AlSc2CSn (P4/mmm)

AlSc2CSn was derived from MgSc2CSn (P4/mmm) by replacing Mg by Ag, then replacing Ag by Al.

The geometry is from r2SCAN (VASP, 520 eV cutoff) under symmetry constraints. Single-point runs followed with the hybrid HSE06 (VASP) and RPA@r2SCAN (VASP). Values from PBEsol (GPAW) follow a separate relaxation.

Computing times, on virtual CPUs of a shared Intel Xeon server
Method | k-points | One run
r2SCAN (VASP) | 8×8×8 | not given
PBEsol (GPAW) | 8×8×8 | 2.1 min on 2 CPUs
LAK (VASP) | 8×8×8 | not given
HSE06 (VASP) | 8×8×8 | not given
RPA@r2SCAN (VASP) | n/a | not given
One run is the wall time to compute the 5-atom cell from scratch, at fixed geometry with those k-points, plus any analysis of its bands, orbitals and charges, which differs between methods. HSE06 (VASP) takes its exact exchange from every second k-point along each axis. The RPA's time for a cell covers about twenty starts of its program, on the primitive cell and several k-meshes, which count as one run.

The formation energy's elemental references include diamond-cubic C. The RPA's numerical error is about 5 meV per atom in a crystal with a clear gap and 15 in one without, or at times three times that, so it doesn't resolve smaller differences. Optical values are for the mean permittivity over polarisations, from direct transitions, broadened by 0.1 eV or more, and lack excitons, local fields and phonons. They have a k-mesh of their own (16×16×16), which can leave them a few per cent off. Free electrons have Gaussian fillings of 0.2 eV here, and an assumed damping of 0.1 eV. In tests on known metals, the reflectance of orange or red light was typically 5 points off, but up to 30 in coloured ones such as copper and gold. In tests on known crystals, the index and extinction at 193 nm were typically 0.1 off, and at times 0.6. HSE06 tends to make a metal's bands too wide and its moments too large, so a GGA is often nearer to measurement. The density of states is a broadened average over interpolated bands, and can be 20% or more from the value at the Fermi level itself.

The crystal is tetragonal (P4/mmm). Its primitive cell in POSCAR format:
AlSc2CSn
1.0
4.6158 0 0
0 4.6158 0
0 0 4.0174
C Al Sc Sn
1 1 2 1
Direct
0 0 0.5
0 0 0
0 0.5 0.5
0.5 0 0.5
0.5 0.5 0

Property | Method and value
Formation energy (eV/atom) | r2SCAN gives −0.637, PBEsol gives −0.599, RPA@r2SCAN gives −0.600
Volume per atom (Å³) | r2SCAN gives 17.12, PBEsol gives 16.68
Reflectance at 589 nm (%) | r2SCAN gives 49.2, PBEsol gives 49.4
Refractive index at 589 nm | r2SCAN gives 3.29, PBEsol gives 3.18
Extinction coefficient at 193 nm | r2SCAN gives 2.08, PBEsol gives 1.99
Density of states at E_F (states/eV per atom) | r2SCAN gives 0.47, HSE06 gives 0.37, PBEsol gives 0.48

It has no band gap in r2SCAN, and the states at the Fermi level are mainly Sc d. It has none in HSE06 either.

At 0 K, the machine-learned potential PET-OMAD-S finds no imaginary vibration in a supercell of 80 atoms.